Relaxed structures: Pt2GeSi

Films of Pt2GeSi with (100) faces were cut to different thicknesses. Each has the bulk's composition, and bare surfaces. Indices refer to the conventional cell of the ordered crystal (Pmn21). The in-plane lattice was held at the bulk's, and all atoms relaxed.

The (100) surface of Pt2GeSi (Pmn21), 3.6 Å film, relaxed in LDA (Quantum ESPRESSO):
8
Lattice="5.6682 0 0 0 5.9367 0 0 0 14.8085" pbc="T T F"
Ge 0.004 2.968 5.923
Si 2.833 0 6.195
Pt 1.411 1.484 7.406
Pt 4.257 1.485 7.403
Pt 1.411 4.453 7.406
Pt 4.257 4.452 7.402
Si 2.835 2.969 8.614
Ge 5.665 0 8.886

The (100) surface of Pt2GeSi (Pmn21), 5.4 Å film, relaxed in LDA (Quantum ESPRESSO):
12
Lattice="5.6682 0 0 0 5.9367 0 0 0 16.617" pbc="T T F"
Ge 0.369 3.402 6.403
Si 3.204 5.558 6.632
Pt 1.418 1.183 6.691
Pt 4.169 1.777 6.684
Ge 5.381 0.461 8.308
Si 2.504 2.491 8.308
Pt 4.249 4.145 8.308
Pt 1.48 4.685 8.308
Pt 1.418 1.183 9.926
Pt 4.169 1.777 9.933
Si 3.204 5.558 9.985
Ge 0.369 3.402 10.214

The (100) surface of Pt2GeSi (Pmn21), 7.2 Å film, relaxed in LDA (Quantum ESPRESSO):
16
Lattice="5.6682 0 0 0 5.9367 0 0 0 18.4255" pbc="T T F"
Ge 0.39 3.409 6.313
Si 3.216 5.582 6.624
Pt 1.387 1.185 6.722
Pt 4.176 1.78 6.715
Pt 1.484 4.722 8.245
Si 2.484 2.462 8.324
Pt 4.224 4.13 8.252
Ge 5.351 0.477 8.376
Ge 0.317 3.445 10.05
Si 3.185 5.431 10.102
Pt 1.444 1.162 10.174
Pt 4.184 1.753 10.181
Pt 4.282 4.154 11.703
Pt 1.493 4.749 11.71
Si 2.452 2.613 11.801
Ge 5.278 0.44 12.113
